Trigonal Ti3SSe2Te3 from first principles

Ti3SSe2Te3 was built from Hf3SSe2Te3 (P3m1; itself made from HfSe2 by substitution) by replacing Hf by Ti.

How was it computed?
VASP relaxed the cell in r2SCAN+rVV10, with PBE PAW potentials (S, Ti_sv, Se, Te), a 500 eV cutoff, Gaussian smearing of 0.1 eV. That geometry also served for the hybrid HSE06 (VASP). A copy was also relaxed with rev-vdW-DF2 (VASP).

Computing times, on virtual CPUs of a shared Intel Xeon server
Method | k-points | One run
r2SCAN+rVV10 (VASP) | 9×9×2 | 3.8 min on 16 CPUs
rev-vdW-DF2 (VASP) | 9×9×2 | 3.5 min on 12 CPUs
rMS-RPBEl (VASP) | 9×9×2 | 5.4 min on 2 CPUs
HSE06 (VASP) | 8×8×2 | 15 min on 16 CPUs
One run is the wall time to compute the 9-atom cell from scratch, at fixed geometry with those k-points, plus any analysis of its bands, orbitals and charges, which differs between methods. HSE06 (VASP) takes its exact exchange from every second k-point along each axis.

The formation energy's elemental references include the S8 molecule. HSE06 tends to make a metal's bands too wide and its moments too large, so a GGA is often nearer to measurement. The density of states is a broadened average over interpolated bands, and can be 20% or more from the value at the Fermi level itself.

What does the calculation predict?
Property | r2SCAN+rVV10 | HSE06 | rev-vdW-DF2
Formation energy (eV/atom) | −1.110 | n/a | −0.982
Volume per atom (Å³) | 24.44 | n/a | 23.78
Density of states at E_F (states/eV per atom) | 0.36 | 0.23 | 0.47

It has no band gap in r2SCAN+rVV10, and the states at the Fermi level are mainly Ti d. It has none in HSE06 either.

Where are the atoms?
The crystal is trigonal (P3m1). Its primitive cell in fractional coordinates:
a, b, c = 3.635, 3.635, 19.219 Å; α, β, γ = 90°, 90°, 120°
S 0 0 0.2429
Se 0.6667 0.3333 0.0862
Se 0 0 0.9314
Te 0 0 0.5826
Te 0.6667 0.3333 0.4013
Te 0.6667 0.3333 0.767
Ti 0.3333 0.6667 0.0089
Ti 0.3333 0.6667 0.3048
Ti 0.3333 0.6667 0.6749